Crystal record: Ir6Zn3Zr2Al (Immm)

This crystal was built from Ir2ZnAl (Fm-3m) by replacing 66.7% of the Al by Zr in an ordered pattern.

The geometry is from r2SCAN (500 eV cutoff) under symmetry constraints. Values from PBEsol and the machine-learned potential PET-OMat-S follow a separate relaxation.

Computing times, on virtual CPUs of a shared AMD EPYC server
Method | k-points | One run
r2SCAN | 8×8×8 | 2.8 min on 1 CPU
PBEsol | 8×8×8 | 1.7 min on 1 CPU
PET-OMat-S | n/a | under 1 s on 1 CPU
One run is the wall time to compute the 12-atom cell from scratch, at fixed geometry with those k-points, plus any analysis of its bands, orbitals and charges, which differs between methods.

The density of states is a broadened average over interpolated bands, and can be 20% or more from the value at the Fermi level itself.

Orthorhombic, Immm (No. 71), with a = 4.387 Å, b = 6.230 Å, c = 13.079 Å
Zr 4j (1/2, 0, 0.1625)
Al 2d (0, 1/2, 0)
Zn 4i (0, 0, 0.3235), 2a (0, 0, 0)
Ir 8l (0, 0.262, 0.1595), 4h (0, 0.229, 1/2)

At 0 K, r2SCAN finds no imaginary vibration at the zone centre. Its r2SCAN energy of mixing from Ir2ZnAl and Ir2ZnZr in the Fm-3m structure is −9 meV/atom.

Property | r2SCAN | PBEsol | PET-OMat-S
Formation energy (eV/atom) | −0.720 | −0.625 | −0.647
Volume per atom (Å³) | 14.89 | 14.69 | 15.24
Bulk modulus (GPa) | n/a | 231 | 201
Density of states within 0.4 eV of E_F (states/eV per atom) | 0.21 | 0.24 | n/a
Shear modulus (GPa) | n/a | 91 | 81
Debye temperature from elasticity (K) | n/a | 339 | 322

It has no band gap in r2SCAN, and the states at the Fermi level are mainly Ir d and Zr d.